Relaxed structures: Zr6CoSi2

One point defect at a time was put into Zr6CoSi2: Si vacancy; O interstitial. The perfect cell has 27 atoms. Its lattice was held, and the atoms relaxed.

Zr6CoSi2 (P31m), relaxed in r2SCAN:
{"group": "P31m", "cell": {"a": 7.549, "c": 3.498}, "sites": [["Co", "1a", 0, 0, 0.0004], ["Si", "2b", "1/3", "2/3", 0.4999], ["Zr", "3c", 0, 0.413, 0.0001], ["Zr", "3c", 0, 0.7501, 0.4999]]}

Zr6CoSi2 (P31m), relaxed in PBEsol:
{"group": "P31m", "cell": {"a": 7.469, "c": 3.461}, "sites": [["Co", "1a", 0, 0, 0.0007], ["Si", "2b", "1/3", "2/3", 0.4999], ["Zr", "3c", 0, 0.4135, 0], ["Zr", "3c", 0, 0.7487, 0.4998]]}

A neutral Si vacancy in Zr6CoSi2 (P31m), 27-atom cell, relaxed in r2SCAN:
{"group": "R3", "cell": {"a": 13.074, "c": 10.494}, "sites": [["Co", "9b", 0.0008, 0.6635, 0.6665], ["Si", "3a", 0, 0, 0.4963], ["Si", "3a", 0, 0, 0.8368], ["Si", "9b", 0.0001, 0.3321, 0.1665], ["Zr", "9b", 0.0585, 0.1982, 0.6663], ["Zr", "9b", 0.0591, 0.1998, 0.3399], ["Zr", "9b", 0.0606, 0.2016, 0.9935], ["Zr", "9b", 0.1657, 0.7492, 0.1674], ["Zr", "9b", 0.1661, 0.7481, 0.501], ["Zr", "9b", 0.1683, 0.7498, 0.8323]]}

A neutral Si vacancy in Zr6CoSi2 (P31m), 27-atom cell, relaxed in PBEsol:
{"group": "R3", "cell": {"a": 12.937, "c": 10.383}, "sites": [["Co", "9b", 0.0012, 0.6647, 0.6666], ["Si", "3a", 0, 0, 0.4978], ["Si", "3a", 0, 0, 0.8353], ["Si", "9b", 0.0013, 0.3346, 0.8331], ["Zr", "9b", 0.0586, 0.198, 0.6665], ["Zr", "9b", 0.0589, 0.1991, 0.3388], ["Zr", "9b", 0.0603, 0.2008, 0.9944], ["Zr", "9b", 0.1668, 0.7497, 0.1668], ["Zr", "9b", 0.1672, 0.7487, 0.5009], ["Zr", "9b", 0.1697, 0.7502, 0.8331]]}

A neutral O interstitial in Zr6CoSi2 (P31m), 27-atom cell, relaxed in r2SCAN:
28
Lattice="-3.7743 -6.5372 3.4981 7.5485 0 3.4981 -3.7743 6.5372 3.4981" pbc="T T T"
Zr -1.83 -0.037 1.759
Zr 3.188 -0.051 3.447
Zr -1.536 2.677 3.447
Zr -1.49 -2.699 3.516
Co 0.05 -0.031 3.489
Co -3.646 -6.433 3.599
Zr -2.773 -4.92 5.249
Si 3.829 -2.193 5.248
Zr 1.019 1.648 5.152
Si 3.878 2.046 5.22
Si -3.712 2.161 5.248
Si -0.065 4.323 5.22
Si 0.058 -4.341 5.263
Si -3.687 -2.179 5.263
Zr 1.008 -1.634 5.256
Zr -1.818 -0.002 5.256
O 2.84 4.802 5.263
Zr -2.79 4.875 5.257
Co 0.18 0.194 6.896
Zr -1.488 -2.695 7.002
Zr 3.187 -0.002 6.99
Zr -1.494 2.7 6.99
Zr 2.253 3.784 6.975
Zr 2.268 -3.816 7.052
Zr -4.337 -0.002 7.052
Zr 1.09 -1.558 8.748
Zr -1.793 0.106 8.748
Zr 1.012 1.635 8.81

A neutral O interstitial in Zr6CoSi2 (P31m), 27-atom cell, relaxed in PBEsol:
28
Lattice="-3.7344 -6.4683 3.4611 7.4689 0 3.4611 -3.7344 6.4683 3.4611" pbc="T T T"
Zr -1.818 -0.035 1.738
Zr 3.155 -0.047 3.417
Zr -1.518 2.651 3.417
Zr -1.477 -2.675 3.476
Co 0.055 -0.02 3.454
Co -3.612 -6.372 3.557
Zr 1.012 1.636 5.113
Zr -2.738 -4.859 5.192
Si 0.053 -4.292 5.207
Si -3.643 -2.159 5.207
Si 3.79 -2.17 5.193
Zr 1.006 -1.624 5.198
Zr -1.809 0.001 5.198
Si 3.834 2.04 5.165
Si -3.674 2.139 5.193
Si -0.05 4.282 5.165
O 2.809 4.75 5.209
Zr -2.756 4.818 5.199
Co 0.162 0.164 6.828
Zr -1.478 -2.675 6.928
Zr 3.166 -0.005 6.917
Zr -1.487 2.681 6.917
Zr 2.225 3.737 6.906
Zr 2.243 -3.77 6.969
Zr -4.286 0 6.969
Zr 1.089 -1.553 8.656
Zr -1.789 0.109 8.656
Zr 1.004 1.624 8.706
